Relaxed structures: Cd4Zn4STe7

Biaxial strain was applied to Cd4Zn4STe7 in the (100) plane. Positive strain is tensile. Indices refer to the conventional cell of the ordered crystal (Cm). The atoms and the rest of the lattice relaxed, so that the only stress is the imposed one.

Cd4Zn4STe7 (Cm), -2% biaxial strain in the (100) plane, relaxed in PBE:
{"group": "Cm", "cell": {"a": 19.61, "b": 4.365, "c": 14.604, "beta": 128.02}, "sites": [["Cd", "2a", 0.1206, 0.5, 0.8685], ["Cd", "2a", 0.1213, 0, 0.3946], ["Cd", "2a", 0.2516, 0.5, 0.2557], ["Cd", "2a", 0.3728, 0, 0.1176], ["S", "2a", 0.0929, 0, 0.5452], ["Te", "2a", 0.0868, 0.5, 0.0288], ["Te", "2a", 0.2188, 0, 0.8904], ["Te", "2a", 0.2225, 0.5, 0.4222], ["Te", "2a", 0.3387, 0.5, 0.7727], ["Te", "2a", 0.3604, 0, 0.2991], ["Te", "2a", 0.4625, 0, 0.6437], ["Te", "2a", 0.4761, 0.5, 0.1559], ["Zn", "2a", 0.0163, 0.5, 0.5138], ["Zn", "2a", 0.2388, 0, 0.7257], ["Zn", "2a", 0.3768, 0.5, 0.626], ["Zn", "2a", 0.4934, 0.5, 0.9901]]}

Cd4Zn4STe7 (Cm), -1% biaxial strain in the (100) plane, relaxed in PBE:
{"group": "Cm", "cell": {"a": 19.496, "b": 4.41, "c": 14.753, "beta": 128.34}, "sites": [["Cd", "2a", 0.1213, 0.5, 0.8693], ["Cd", "2a", 0.1214, 0, 0.3956], ["Cd", "2a", 0.2517, 0.5, 0.2566], ["Cd", "2a", 0.3737, 0, 0.1184], ["S", "2a", 0.0925, 0, 0.5446], ["Te", "2a", 0.0868, 0.5, 0.0281], ["Te", "2a", 0.219, 0, 0.8902], ["Te", "2a", 0.2219, 0.5, 0.4216], ["Te", "2a", 0.3384, 0.5, 0.772], ["Te", "2a", 0.36, 0, 0.2981], ["Te", "2a", 0.4624, 0, 0.6436], ["Te", "2a", 0.4764, 0.5, 0.1556], ["Zn", "2a", 0.0156, 0.5, 0.5137], ["Zn", "2a", 0.2387, 0, 0.726], ["Zn", "2a", 0.3769, 0.5, 0.6263], ["Zn", "2a", 0.4935, 0.5, 0.9903]]}

Cd4Zn4STe7 (Cm), +1% biaxial strain in the (100) plane, relaxed in PBE:
{"group": "Cm", "cell": {"a": 19.259, "b": 4.499, "c": 15.051, "beta": 128.94}, "sites": [["Cd", "2a", 0.1245, 0.5, 0.88], ["Cd", "2a", 0.2481, 0, 0.742], ["Cd", "2a", 0.3772, 0, 0.129], ["Cd", "2a", 0.3783, 0.5, 0.6024], ["S", "2a", 0.4085, 0.5, 0.4565], ["Te", "2a", 0.0227, 0, 0.8448], ["Te", "2a", 0.0376, 0.5, 0.3564], ["Te", "2a", 0.1407, 0.5, 0.7037], ["Te", "2a", 0.1621, 0, 0.2293], ["Te", "2a", 0.2793, 0, 0.5797], ["Te", "2a", 0.2806, 0.5, 0.1101], ["Te", "2a", 0.4133, 0, 0.973], ["Zn", "2a", 0.0063, 0, 0.0094], ["Zn", "2a", 0.123, 0, 0.3732], ["Zn", "2a", 0.2617, 0.5, 0.2737], ["Zn", "2a", 0.4859, 0, 0.4865]]}

Cd4Zn4STe7 (Cm), +2% biaxial strain in the (100) plane, relaxed in PBE:
{"group": "Cm", "cell": {"a": 19.137, "b": 4.543, "c": 15.146, "beta": 128.97}, "sites": [["Cd", "2a", 0.0066, 0.5, 0.2585], ["Cd", "2a", 0.2442, 0.5, 0.1206], ["Cd", "2a", 0.2482, 0, 0.8718], ["Cd", "2a", 0.2767, 0, 0.3986], ["S", "2a", 0.4519, 0, 0.5429], ["Te", "2a", 0.1701, 0.5, 0.8898], ["Te", "2a", 0.1774, 0, 0.1551], ["Te", "2a", 0.1813, 0, 0.6436], ["Te", "2a", 0.1996, 0.5, 0.4197], ["Te", "2a", 0.4325, 0.5, 0.7701], ["Te", "2a", 0.4365, 0.5, 0.2955], ["Te", "2a", 0.4399, 0, 0.0265], ["Zn", "2a", 0.2499, 0.5, 0.627], ["Zn", "2a", 0.4882, 0, 0.7263], ["Zn", "2a", 0.4968, 0.5, 0.9906], ["Zn", "2a", 0.4999, 0.5, 0.5133]]}

Cd4Zn4STe7 (Cm), +2% biaxial strain in the (100) plane, other dimensions held, relaxed in PBE:
16
Lattice="-0.0001 -4.5432 0.0002 6.1719 -2.2719 7.5681 -9.0277 2.2711 7.5678" pbc="T T T"
Te 0.662 -2.272 1.31
Te -3.658 -2.272 3.341
Cd -0.809 -2.272 3.819
Te -0.063 -4.543 5.431
Cd 2.818 -4.544 5.693
Zn -4.878 -2.272 5.7
Te -4.079 0 6.997
Te 3.529 -2.272 7.219
Zn -1.463 -4.543 7.768
S -0.947 -2.272 8.961
Cd 1.636 -2.272 9.425
Cd -5.55 -0.001 9.429
Te -4.654 -2.272 10.883
Zn -1.934 -2.272 11.17
Te -1.374 -4.544 12.681
Zn -2.796 -4.544 15.046
